Relaxed structures: NbVO5

Biaxial strain was applied to NbVO5 in the (001) plane. Positive strain is tensile. Indices refer to the conventional cell of the ordered crystal (Pmn21). The atoms and the rest of the lattice relaxed, so that the only stress is the imposed one.

NbVO5 (Pmn21), relaxed in vdW-DF3-opt1 (Quantum ESPRESSO):
{"group": "Pmn2_1", "cell": {"a": 3.7, "b": 3.986, "c": 12.363}, "sites": [["Nb", "2a", 0, 0.0742, 0.1474], ["O", "2a", 0, 0.0133, 0.9925], ["O", "2a", 0, 0.5013, 0.8496], ["O", "2a", 0, 0.5226, 0.1447], ["O", "2a", 0, 0.99, 0.3217], ["O", "2a", 0, 0.9967, 0.6909], ["V", "2a", 0, 0.0995, 0.8533]]}

NbVO5 (Pmn21), +0.8% biaxial strain in the (001) plane, relaxed in r2SCAN (our DFT code):
{"group": "Pmn2_1", "cell": {"a": 3.729, "b": 4.061, "c": 12.238}, "sites": [["Nb", "2a", 0, 0.0835, 0.1484], ["O", "2a", 0, 0.0115, 0.9922], ["O", "2a", 0, 0.492, 0.8499], ["O", "2a", 0, 0.5173, 0.1455], ["O", "2a", 0, 0.9875, 0.3216], ["O", "2a", 0, 0.9938, 0.6898], ["V", "2a", 0, 0.1027, 0.8527]]}

NbVO5 (Pmn21), +0.8% biaxial strain in the (001) plane, relaxed in PBEsol (our DFT code):
{"group": "Pmn2_1", "cell": {"a": 3.725, "b": 4.025, "c": 12.237}, "sites": [["Nb", "2a", 0, 0.079, 0.1485], ["O", "2a", 0, 0.0124, 0.9923], ["O", "2a", 0, 0.4953, 0.8496], ["O", "2a", 0, 0.5194, 0.1454], ["O", "2a", 0, 0.9875, 0.3216], ["O", "2a", 0, 0.9939, 0.6899], ["V", "2a", 0, 0.1006, 0.8526]]}

NbVO5 (Pmn21), +0.8% biaxial strain in the (001) plane, relaxed in vdW-DF3-opt1 (Quantum ESPRESSO):
{"group": "Pmn2_1", "cell": {"a": 3.729, "b": 4.019, "c": 12.281}, "sites": [["Nb", "2a", 0, 0.0782, 0.1483], ["O", "2a", 0, 0.0125, 0.9924], ["O", "2a", 0, 0.4992, 0.8492], ["O", "2a", 0, 0.5218, 0.1455], ["O", "2a", 0, 0.988, 0.3219], ["O", "2a", 0, 0.9948, 0.69], ["V", "2a", 0, 0.101, 0.8526]]}

NbVO5 (Pmn21), +1.6% biaxial strain in the (001) plane, relaxed in r2SCAN (our DFT code):
{"group": "Pmn2_1", "cell": {"a": 3.758, "b": 4.093, "c": 12.161}, "sites": [["Nb", "2a", 0, 0.0863, 0.1493], ["O", "2a", 0, 0.0104, 0.9921], ["O", "2a", 0, 0.4896, 0.8496], ["O", "2a", 0, 0.5157, 0.1461], ["O", "2a", 0, 0.9856, 0.3217], ["O", "2a", 0, 0.9918, 0.6892], ["V", "2a", 0, 0.1038, 0.8521]]}

NbVO5 (Pmn21), +1.6% biaxial strain in the (001) plane, relaxed in PBEsol (our DFT code):
{"group": "Pmn2_1", "cell": {"a": 3.754, "b": 4.057, "c": 12.16}, "sites": [["Nb", "2a", 0, 0.0821, 0.1494], ["O", "2a", 0, 0.0114, 0.9922], ["O", "2a", 0, 0.493, 0.8493], ["O", "2a", 0, 0.5179, 0.1461], ["O", "2a", 0, 0.9856, 0.3218], ["O", "2a", 0, 0.9919, 0.6892], ["V", "2a", 0, 0.1017, 0.8519]]}

NbVO5 (Pmn21), +1.6% biaxial strain in the (001) plane, relaxed in vdW-DF3-opt1 (Quantum ESPRESSO):
{"group": "Pmn2_1", "cell": {"a": 3.759, "b": 4.05, "c": 12.201}, "sites": [["Nb", "2a", 0, 0.0816, 0.1493], ["O", "2a", 0, 0.0115, 0.9923], ["O", "2a", 0, 0.4969, 0.8489], ["O", "2a", 0, 0.5206, 0.1462], ["O", "2a", 0, 0.9861, 0.322], ["O", "2a", 0, 0.9928, 0.6893], ["V", "2a", 0, 0.1022, 0.852]]}

NbVO5 (Pmn21), +2.4% biaxial strain in the (001) plane, relaxed in r2SCAN (our DFT code):
{"group": "Pmn2_1", "cell": {"a": 3.788, "b": 4.126, "c": 12.086}, "sites": [["Nb", "2a", 0, 0.0887, 0.1501], ["O", "2a", 0, 0.009, 0.9919], ["O", "2a", 0, 0.4872, 0.8494], ["O", "2a", 0, 0.5138, 0.1467], ["O", "2a", 0, 0.9838, 0.3218], ["O", "2a", 0, 0.9897, 0.6886], ["V", "2a", 0, 0.1047, 0.8515]]}

NbVO5 (Pmn21), +2.4% biaxial strain in the (001) plane, relaxed in PBEsol (our DFT code):
{"group": "Pmn2_1", "cell": {"a": 3.784, "b": 4.089, "c": 12.085}, "sites": [["Nb", "2a", 0, 0.0848, 0.1503], ["O", "2a", 0, 0.01, 0.9921], ["O", "2a", 0, 0.4904, 0.8491], ["O", "2a", 0, 0.5161, 0.1468], ["O", "2a", 0, 0.9838, 0.3219], ["O", "2a", 0, 0.9899, 0.6886], ["V", "2a", 0, 0.1027, 0.8513]]}

NbVO5 (Pmn21), +2.4% biaxial strain in the (001) plane, relaxed in vdW-DF3-opt1 (Quantum ESPRESSO):
{"group": "Pmn2_1", "cell": {"a": 3.789, "b": 4.082, "c": 12.124}, "sites": [["Nb", "2a", 0, 0.0845, 0.1501], ["O", "2a", 0, 0.0103, 0.9922], ["O", "2a", 0, 0.4945, 0.8487], ["O", "2a", 0, 0.5191, 0.1469], ["O", "2a", 0, 0.9843, 0.3221], ["O", "2a", 0, 0.9908, 0.6886], ["V", "2a", 0, 0.1033, 0.8514]]}

NbVO5 (Pmn21), +2.4% biaxial strain in the (001) plane, other dimensions held, relaxed in r2SCAN (our DFT code):
{"group": "Pmn2_1", "cell": {"a": 3.788, "b": 4.126, "c": 12.317}, "sites": [["Nb", "2a", 0, 0.0829, 0.1494], ["O", "2a", 0, 0.0099, 0.992], ["O", "2a", 0, 0.4811, 0.8499], ["O", "2a", 0, 0.5085, 0.146], ["O", "2a", 0, 0.9885, 0.3204], ["O", "2a", 0, 0.9909, 0.6893], ["V", "2a", 0, 0.0983, 0.8529]]}

NbVO5 (Pmn21), +2.4% biaxial strain in the (001) plane, other dimensions held, relaxed in PBEsol (our DFT code):
{"group": "Pmn2_1", "cell": {"a": 3.784, "b": 4.089, "c": 12.316}, "sites": [["Nb", "2a", 0, 0.0789, 0.1496], ["O", "2a", 0, 0.0107, 0.9922], ["O", "2a", 0, 0.4843, 0.8497], ["O", "2a", 0, 0.5109, 0.1459], ["O", "2a", 0, 0.9885, 0.3204], ["O", "2a", 0, 0.9909, 0.6894], ["V", "2a", 0, 0.0963, 0.8528]]}

NbVO5 (Pmn21), +2.4% biaxial strain in the (001) plane, other dimensions held, relaxed in vdW-DF3-opt1 (Quantum ESPRESSO):
{"group": "Pmn2_1", "cell": {"a": 3.789, "b": 4.082, "c": 12.362}, "sites": [["Nb", "2a", 0, 0.0785, 0.1494], ["O", "2a", 0, 0.0111, 0.9922], ["O", "2a", 0, 0.4882, 0.8493], ["O", "2a", 0, 0.5139, 0.1461], ["O", "2a", 0, 0.9892, 0.3207], ["O", "2a", 0, 0.9916, 0.6895], ["V", "2a", 0, 0.0967, 0.8528]]}
